Computed properties of CoPtNiAl (R3m)

The starting structure is that of CoPt2Ni (R3m), with 1/2 of the Pt replaced by Al in one ordered arrangement.

The geometry is from PBEsol (our DFT code, 420 eV cutoff) under symmetry constraints. Single-point runs followed with the hybrid HSE06 (our DFT code) and r2SCAN (VASP). Values from the machine-learned potential MACE-MPA-0 follow a separate relaxation.

Computing times, on virtual CPUs of a shared AMD EPYC server
Method | k-points | One run
PBEsol (our DFT code) | 15×15×15 | 2.9 min on 1 CPU
r2SCAN (VASP) | 15×15×15 | not given
v2-sregTM (VASP) | 15×15×15 | not given
HSE06 (our DFT code) | 14×14×14 | 92 s on 16 CPUs
MACE-MPA-0 | n/a | under 1 s on 1 CPU
PBEsol+DMFT (w2dynamics) | 14×14×14 | not given
One run is the wall time to compute the 4-atom cell from scratch, at fixed geometry with those k-points, plus any analysis of its bands, orbitals and charges, which differs between methods. DMFT's k-points and times are for primitive cells, which can have fewer atoms, and one run covers its bands and all the iterations of its loop.

HSE06 tends to make a metal's bands too wide and its moments too large, so a GGA is often nearer to measurement. The density of states is a broadened average over interpolated bands, and can be 20% or more from the value at the Fermi level itself. Bulk CoPtNiAl was computed with parallel spins. At its relaxed geometry under PBEsol, the lower of two antiparallel starts ends within 15 meV per magnetic atom, so the true order is left open.

The crystal is trigonal (R3m). Its primitive cell in POSCAR format:
CoPtNiAl
1.0
1.3475 2.3339 0
-1.3475 2.3339 0
0 -1.5559 8.0037
Al Co Ni Pt
1 1 1 1
Direct
0.2546 0.2546 0.7639
0.0003 0.0003 0.001
0.7441 0.7441 0.2323
0.5009 0.5009 0.5028

Property | Method and value
Formation energy (eV/atom) | PBEsol gives −0.175, MACE-MPA-0 gives −0.217
Spin moment per atom (μB) | PBEsol gives 0.43, HSE06 gives 0.65, r2SCAN gives 0.57
Volume per atom (Å³) | PBEsol gives 12.59, MACE-MPA-0 gives 13.19
Bulk modulus (GPa) | PBEsol gives 198, MACE-MPA-0 gives 188
Density of states at E_F (states/eV per atom) | PBEsol gives 1.15, HSE06 gives 0.33, r2SCAN gives 0.68
Shear modulus (GPa) | PBEsol gives 85, MACE-MPA-0 gives 75
Debye temperature from elasticity (K) | PBEsol gives 395, MACE-MPA-0 gives 375

It has no band gap in PBEsol, and the states at the Fermi level are mainly Co d and Ni d. It has none in HSE06 either. The force field EAM disagrees on the shear modulus, giving 49 GPa. Dynamical mean-field theory (PBEsol+DMFT in w2dynamics; U = 7.3 eV and J = 0.88 eV on Co d; U = 8.5 eV and J = 0.93 eV on Ni d) describes the paramagnet at 600 K. Such results depend on U and J. The paramagnet is a Fermi liquid. It has a mass enhancement of 1.9 and no large unscreened d moment.

At 0 K, PBEsol finds no imaginary vibration at the zone centre.